Monoclinic Pt4S2SeOTe4 from first principles

This crystal was built from Pt2SSeTe2 (P3m1; itself made from PtSe2 by substitution) by replacing 50% of the Se by O in an ordered pattern.

Method
Structure relaxed by r2SCAN+rVV10 in a DFT program. Also run on that structure: the hybrid HSE06. Relaxed separately: rVV10.

Computing times, on virtual CPUs of a shared AMD EPYC server
Method | k-points | One run
r2SCAN+rVV10 | 7×7×7 | 4.3 min on 2 CPUs
rVV10 | 7×7×7 | 2.3 min on 2 CPUs
r2SCAN+rVV10+SOC | 7×7×7 | 4.5 min on 12 CPUs
HSE06 | 7×7×7 | 2.7 min on 16 CPUs
HSE12 | 7×7×7 | 4.3 min on 16 CPUs
One run is the wall time to compute the 12-atom cell from scratch, at fixed geometry with those k-points, plus any analysis of its bands, orbitals and charges, which differs between methods.

The formation energy's elemental references include the S8 molecule. HSE06 tends to make a metal's bands too wide and its moments too large, so a GGA is often nearer to measurement. The density of states is a broadened average over interpolated bands, and can be 20% or more from the value at the Fermi level itself.

Properties
Property | Method and value
Formation energy (eV/atom) | r2SCAN+rVV10 gives −0.358, rVV10 gives −0.319
Volume per atom (Å³) | r2SCAN+rVV10 gives 20.60, rVV10 gives 21.74
Bulk modulus (GPa) | rVV10 gives 59
Density of states within 0.4 eV of E_F (states/eV per atom) | r2SCAN+rVV10 gives 0.24, HSE06 gives 0.16, rVV10 gives 0.30

It has no band gap in r2SCAN+rVV10, and the states at the Fermi level are mainly Te p and Pt d. It has none in HSE06 or HSE12 either.

Stability
At 0 K, r2SCAN+rVV10 finds no imaginary vibration at the zone centre. Its r2SCAN+rVV10 energy of mixing from Pt2SSeTe2 and Pt2SOTe2 in the P3m1 structure is +19 meV/atom.

Structure
data_Pt4S2SeOTe4
_symmetry_space_group_name_H-M 'Cm'
_symmetry_Int_Tables_number 8
_cell_length_a 20.783
_cell_length_b 3.815
_cell_length_c 6.516
_cell_angle_alpha 90
_cell_angle_beta 106.88
_cell_angle_gamma 90
loop_
_atom_site_label
_atom_site_fract_x
_atom_site_fract_y
_atom_site_fract_z
S1 0.4376 0 0.4301
S2 0.9354 0 0.9419
O1 0.2002 0 0.2169
Se1 0.6801 0 0.6812
Te1 0.5712 0 0.2223
Te2 0.0664 0 0.7332
Te3 0.8203 0 0.4848
Te4 0.3081 0 0.9775
Pt1 0.9986 0 0.3257
Pt2 0.493 0 0.824
Pt3 0.2463 0 0.5694
Pt4 0.7429 0 0.0929